Magnetic moments of ScCrO3 (Pnma)

The starting structure is Materials Project mp-18961.

Method
VASP relaxed the atoms and the lattice in PBE+U, with PBE PAW potentials (O, Sc_sv, Cr_pv), a 520 eV cutoff, Gaussian smearing of 0.05 eV, U = 3.7 eV on Cr d and 4×3×5 k-points along the computed cell's own vectors. r2SCAN was run once at that geometry, with no U, from the same starting spins. Its potential for Cr has the 3p shell in the core. The spins are collinear and spin–orbit coupling is left out, so no moment has an orbital part. An atom's moment is the part within a sphere round it, so the atoms' moments needn't add up to the cell's. In a test, such moments on V to Ni lay typically 0.2 to 0.4 μB from measured ordered moments. In a test, a search of spin orders like the one below ended with antiparallel spins for three in four known antiferromagnets, and with parallel ones for seven in eight ferromagnets.

Computing times, on virtual CPUs of a shared Intel Xeon server
Method | k-points | Work | Runs | Total CPU time
PBE+U (VASP) | 4×3×5 | 1 cell of 20 atoms, relaxed | 4 | 68 min
r2SCAN (VASP) | 4×3×5 | 1 cell of 20 atoms, fixed geometry | 1 | 38 min
A total includes any relaxation, mostly from another method's geometry, and further runs for band edges, spin states, other properties or references, whose cells and meshes can differ.

The PBE+U formation energy is against the pure elements, each relaxed by the same method but with no U on Cr. It includes the fitted corrections of Wang et al. (2021) that the Materials Project uses: −0.687 eV for each O and −1.999 eV for each Cr. In a test on known compounds, such values lay typically 0.05 eV per atom from measured enthalpies, and over 0.18 in one case of ten. It doesn't show whether the crystal is stable against other compounds.

Structure
The crystal is orthorhombic, Pnma (No. 62), with a = 5.411 Å, b = 7.561 Å, c = 5.093 Å. These and the sites are of the conventional cell, and the computed one has 20 atoms.

Element | Site | Position | Spin moment in PBE+U (μB) | Spin moment in r2SCAN (μB)
O | 4c | 0.0635, 1/4, 0.1415 | −0.02 | −0.01
O | 8d | 0.1912, 0.0735, 0.6858 | 0.00 | 0.02
Sc | 4c | 0.0689, 3/4, 0.4737 | 0.02 | 0.02
Cr | 4a | 0, 0, 0 | 2.91 | 2.85

Results
Property | Method and value
Net spin moment of the 20-atom cell | PBE+U gives 12.00 μB, r2SCAN gives 12.00 μB
Formation energy | PBE+U gives −3.128 eV/atom
Volume | PBE+U gives 10.42 Å³ per atom

In PBE+U the state given has parallel spins, and a gap at the computed k-points. Its spins started with sizes of 4 μB on Cr. The crystal was first relaxed from a start with parallel spins, and two other patterns of signs were then tried at that geometry. The first state is the one given. The nearest other had antiparallel spins that cancel, and lay 2 meV per atom of Cr above it. So small a difference leaves the true order open. The relaxation kept the symmetry of the atoms and their starting spins. Any distortions of under 0.02 Å were then averaged out.

Experiment
The measured ordered moment of Cr is 2.7 μB at 2 K (Ding et al., 2018; it includes the orbital moment), while PBE+U gives 2.91 μB.